Computed properties of Al2Ga2P3N (Amm2)

This crystal was built from Ga4P3As (Amm2; itself made from GaP by substitution) by replacing As by N, then making a 1 + 1 superlattice of Ga and Al (100) planes ({110} on the underlying cubic axes).

Structure relaxed by LDA in the program VASP. Relaxed separately: the machine-learned potential PET-OMAD-S.

Computing times, on virtual CPUs of a shared server
Method | k-points | One run
LDA (VASP) | 7×4×4 | not given
SCAN (GPAW) | 7×4×4 | 4.3 min on 2 CPUs
PET-OMAD-S | n/a | under 1 s on 1 CPU
One run is the wall time to compute the 8-atom cell from scratch, at fixed geometry with those k-points, plus any analysis of its bands, orbitals and charges, which differs between methods.

The formation energy's elemental references include orthorhombic P.

The crystal is orthorhombic (Amm2). Its primitive cell in JSON:
{"lattice_angstrom": [[0.0, 0.0, -3.6721], [2.0333, -5.9626, 0.0], [-6.2996, -0.0448, 0.0]], "species": ["P", "P", "P", "Al", "Al", "Ga", "Ga", "N"], "fractional": [[0.0, 0.8659, 0.1341], [0.5, 0.3745, 0.1217], [0.5, 0.8783, 0.6255], [0.0, 0.049, 0.5195], [0.0, 0.4805, 0.951], [0.5, 0.9963, 0.0037], [0.5, 0.4838, 0.5162], [0.0, 0.3717, 0.6283]]}

Al has 1 N at 1.93 and 3 P at 2.33 to 2.34 Å.

Formation energy (eV/atom): LDA gives −0.512, PET-OMAD-S gives −0.462
Volume per atom (Å³): LDA gives 17.28, PET-OMAD-S gives 17.63
Bulk modulus (GPa): PET-OMAD-S gives 92

It has no band gap in LDA. The tight-binding model GFN1-xTB disagrees on the volume per atom, giving 19.68 Å³.

At 0 K, PET-OMAD-S finds no imaginary vibration in a supercell of 64 atoms.